Hg2ZnWO6 (C2/m)

Hg2ZnWO6 was derived from Cd2ZnWO6 (P21/c) by replacing Cd by Hg.

How was it computed?
r2SCAN: meta-GGA DFT (VASP), gave the structure
HSE06: hybrid DFT (VASP), at the r2SCAN geometry

Computing times, on virtual CPUs of a shared Intel Xeon server
Method | k-points | One run
r2SCAN (VASP) | 5×4×3 | not given
r2SCAN (GPAW) | 5×4×3 | 20 min on 8 CPUs
TPSS (VASP) | 5×4×3 | not given
M05-2X (VASP) | 3×2×2 | not given
HSE06 (VASP) | 3×2×2 | not given
One run is the wall time to compute the 20-atom cell from scratch, at fixed geometry with those k-points, plus any analysis of its bands, orbitals and charges, which differs between methods.

A machine-learned potential finds that this structure, once disturbed, distorts and gains at least 8 meV per atom. Spin-orbit coupling is left out of the properties listed below, though the crystal holds Hg and W.

Where are the atoms?
The crystal is monoclinic (C2/m). Its 20-atom cell in POSCAR format:
Hg2ZnWO6
1.0
5.4438 0 0.0011
0 5.6223 0
-5.4363 0 7.8728
O Zn Hg W
12 2 4 2
Direct
0.151 0.5 0.7657
0.849 0.5 0.2343
0.849 0 0.7343
0.151 0 0.2657
0.3213 0.2419 0.5589
0.6787 0.7581 0.4411
0.6787 0.7419 0.9411
0.3213 0.2581 0.0589
0.3213 0.7581 0.5589
0.6787 0.2419 0.4411
0.6787 0.2581 0.9411
0.3213 0.7419 0.0589
0 0.5 0.5
0 0 0
0.2673 0.5 0.2558
0.7327 0.5 0.7442
0.7327 0 0.2442
0.2673 0 0.7558
0.5 0.5 0
0.5 0 0.5

What is known of its stability?
At 0 K, the machine-learned potential PET-OMat-S finds it unstable, with imaginary vibration at the zone centre (down to 80i cm⁻¹).

What does the calculation predict?
Method | Band gap (eV) | Formation energy (eV/atom) | Volume per atom (Å³) | Harmonic-mean electron mass (m_e)
r2SCAN | 1.57 | −1.344 | 12.05 | 0.343
HSE06 | 2.56 | n/a | n/a | n/a

In r2SCAN the valence edge is mainly O p; the conduction edge is mainly Hg s and O p. M05-2X typically makes a semiconductor's gap 2.1 eV too wide. The hybrid M05-2X in the program VASP disagrees on the band gap, giving 6.02 eV.